Relaxed structures: ZnSnO3

In ZnSnO3, every Sn atom was replaced by Si or Ge. Each began in the structure of ZnSnO3, and the atoms and the lattice relaxed within its symmetry.

ZnSnO3 (C2/m), relaxed in r2SCAN:
{"group": "C2/m", "cell": {"a": 12.833, "b": 3.226, "c": 6.079, "beta": 104.24}, "sites": [["O", "4i", 0.0027, 0.5, 0.7436], ["O", "4i", 0.1672, 0, 0.1067], ["O", "4i", 0.1753, 0, 0.556], ["Sn", "4i", 0.1552, 0.5, 0.3058], ["Zn", "4i", 0.0856, 0, 0.7856]]}

ZnSiO3 (C2/m), relaxed in r2SCAN:
{"group": "C2/m", "cell": {"a": 12.149, "b": 2.812, "c": 5.738, "beta": 105.62}, "sites": [["O", "4i", 0.0231, 0.5, 0.2724], ["O", "4i", 0.1718, 0, 0.1334], ["O", "4i", 0.1828, 0, 0.5574], ["Si", "4i", 0.163, 0.5, 0.3162], ["Zn", "4i", 0.0857, 0, 0.789]]}

ZnGeO3 (C2/m), relaxed in r2SCAN:
{"group": "C2/m", "cell": {"a": 12.362, "b": 2.981, "c": 5.886, "beta": 105.24}, "sites": [["Ge", "4i", 0.1609, 0.5, 0.3104], ["O", "4i", 0.0137, 0.5, 0.2662], ["O", "4i", 0.1707, 0, 0.1216], ["O", "4i", 0.1795, 0, 0.5585], ["Zn", "4i", 0.0852, 0, 0.7869]]}

ZnGeO3 (C2/m), relaxed in PBEsol:
{"group": "C2/m", "cell": {"a": 12.378, "b": 2.993, "c": 5.874, "beta": 105.0}, "sites": [["Ge", "4i", 0.1608, 0.5, 0.3104], ["O", "4i", 0.013, 0.5, 0.266], ["O", "4i", 0.1713, 0, 0.1203], ["O", "4i", 0.1789, 0, 0.5588], ["Zn", "4i", 0.0845, 0, 0.7878]]}

ZnGeO3 (C2/m), held on the lattice of ZnSnO3, relaxed in r2SCAN:
{"group": "C2/m", "cell": {"a": 12.834, "b": 3.226, "c": 6.078, "beta": 104.22}, "sites": [["Ge", "4i", 0.1633, 0.5, 0.307], ["O", "4i", 0.0185, 0.5, 0.2759], ["O", "4i", 0.1593, 0, 0.1247], ["O", "4i", 0.1852, 0, 0.5748], ["Zn", "4i", 0.0739, 0, 0.7848]]}

ZnGeO3 (C2/m), held on the lattice of ZnSnO3, relaxed in PBEsol:
{"group": "C2/m", "cell": {"a": 12.847, "b": 3.235, "c": 6.061, "beta": 104.03}, "sites": [["Ge", "4i", 0.1623, 0.5, 0.3108], ["O", "4i", 0.0163, 0.5, 0.274], ["O", "4i", 0.1596, 0, 0.1252], ["O", "4i", 0.1837, 0, 0.5721], ["Zn", "4i", 0.0738, 0, 0.789]]}
